Relaxed structures: Zr4CoNi3Ge4

In Zr4CoNi3Ge4, every Zr atom was replaced by Ti, Nb or Hf. Each began in the structure of Zr4CoNi3Ge4, and the atoms and the lattice relaxed within its symmetry.

Zr4CoNi3Ge4 (I-42m), relaxed in r2SCAN (VASP):
{"group": "I-42m", "cell": {"a": 5.408, "c": 12.887}, "sites": [["Co", "2b", 0, 0, 0.5], ["Ge", "8i", 0.2496, 0.2496, 0.1177], ["Ni", "2a", 0, 0, 0], ["Ni", "4c", 0, 0.5, 0], ["Zr", "8i", 0.2484, 0.2484, 0.338]]}

Ti4CoNi3Ge4 (I-42m), relaxed in PBEsol (Quantum ESPRESSO):
{"group": "I-42m", "cell": {"a": 5.135, "c": 12.401}, "sites": [["Co", "2b", 0, 0, 0.5], ["Ge", "8i", 0.2499, 0.2499, 0.1273], ["Ni", "2a", 0, 0, 0], ["Ni", "4c", 0, 0.5, 0], ["Ti", "8i", 0.2478, 0.2478, 0.3374]]}

Nb4CoNi3Ge4 (I-42m), relaxed in PBEsol (Quantum ESPRESSO):
{"group": "I-42m", "cell": {"a": 5.107, "c": 12.847}, "sites": [["Co", "2b", 0, 0, 0.5], ["Ge", "8i", 0.2499, 0.2499, 0.1183], ["Nb", "8i", 0.2489, 0.2489, 0.3243], ["Ni", "2a", 0, 0, 0], ["Ni", "4c", 0, 0.5, 0]]}

Hf4CoNi3Ge4 (I-42m), relaxed in PBEsol (Quantum ESPRESSO):
{"group": "I-42m", "cell": {"a": 5.331, "c": 12.7}, "sites": [["Co", "2b", 0, 0, 0.5], ["Ge", "8i", 0.25, 0.25, 0.1199], ["Hf", "8i", 0.2486, 0.2486, 0.3373], ["Ni", "2a", 0, 0, 0], ["Ni", "4c", 0, 0.5, 0]]}

Ti4CoNi3Ge4 (I-42m), held on the lattice of Zr4CoNi3Ge4, relaxed in r2SCAN (VASP):
{"group": "I-42m", "cell": {"a": 5.409, "c": 12.884}, "sites": [["Co", "2b", 0, 0, 0.5], ["Ge", "8i", 0.2492, 0.2492, 0.1246], ["Ni", "2a", 0, 0, 0], ["Ni", "4c", 0, 0.5, 0], ["Ti", "8i", 0.2466, 0.2466, 0.3434]]}

Ti4CoNi3Ge4 (I-42m), held on the lattice of Zr4CoNi3Ge4, relaxed in PBEsol (Quantum ESPRESSO):
{"group": "I-42m", "cell": {"a": 5.363, "c": 12.823}, "sites": [["Co", "2b", 0, 0, 0.5], ["Ge", "8i", 0.2496, 0.2496, 0.125], ["Ni", "2a", 0, 0, 0], ["Ni", "4c", 0, 0.5, 0], ["Ti", "8i", 0.2471, 0.2471, 0.3422]]}
